Relaxed structures: ErMn2Ge2

Films of ErMn2Ge2 with (100) faces were cut to different thicknesses. Each has the bulk's composition, and bare surfaces. The in-plane lattice was held at the bulk's, and all atoms relaxed.

ErMn2Ge2 (I4/mmm), spin-polarized, relaxed in PBEsol:
{"group": "I4/mmm", "cell": {"a": 3.886, "c": 10.647}, "sites": [["Er", "2a", 0, 0, 0], ["Ge", "4e", 0, 0, 0.3807], ["Mn", "4d", 0, 0.5, 0.25]]}

ErMn2Ge2 (I4/mmm), spin-polarized, relaxed in r2SCAN (doubtful):
{"group": "I4/mmm", "cell": {"a": 4.112, "c": 10.946}, "sites": [["Er", "2a", 0, 0, 0], ["Ge", "4e", 0, 0, 0.3866], ["Mn", "4d", 0, 0.5, 0.25]]}

The (100) surface of ErMn2Ge2 (I4/mmm), 3.9 Å film, spin-polarized, relaxed in PBEsol:
10
Lattice="10.647 0 0 0 3.8865 0 0 0 14.9433" pbc="T T F"
Ge 1.355 1.943 6.164
Ge 9.292 1.943 6.164
Mn 2.665 0 6.608
Mn 7.982 0 6.608
Er 5.323 1.943 7.037
Er 0 0 7.907
Mn 2.658 1.943 8.335
Mn 7.988 1.943 8.335
Ge 3.968 0 8.779
Ge 6.679 0 8.779

The (100) surface of ErMn2Ge2 (I4/mmm), 3.9 Å film, spin-polarized, relaxed in r2SCAN (doubtful):
10
Lattice="10.9479 0 0 0 4.1125 0 0 0 14.9433" pbc="T T F"
Ge 1.393 2.056 6.276
Ge 9.554 2.056 6.276
Mn 2.797 0 6.452
Mn 8.151 0 6.452
Er 5.474 2.056 7.083
Er 0 0 7.86
Mn 2.677 2.056 8.492
Mn 8.271 2.056 8.492
Ge 4.081 0 8.667
Ge 6.867 0 8.667

The (100) surface of ErMn2Ge2 (I4/mmm), 5.8 Å film, spin-polarized, relaxed in PBEsol:
15
Lattice="10.647 0 0 0 3.8865 0 0 0 16.8865" pbc="T T F"
Ge 1.263 1.943 6.411
Ge 9.384 1.943 6.411
Er 5.323 1.943 6.542
Mn 2.573 0 6.674
Mn 8.074 0 6.674
Er 0 0 8.443
Ge 4.104 0 8.443
Ge 6.543 0 8.443
Mn 2.659 1.943 8.443
Mn 7.987 1.943 8.443
Mn 2.573 0 10.212
Mn 8.074 0 10.212
Er 5.323 1.943 10.344
Ge 1.263 1.943 10.476
Ge 9.384 1.943 10.476
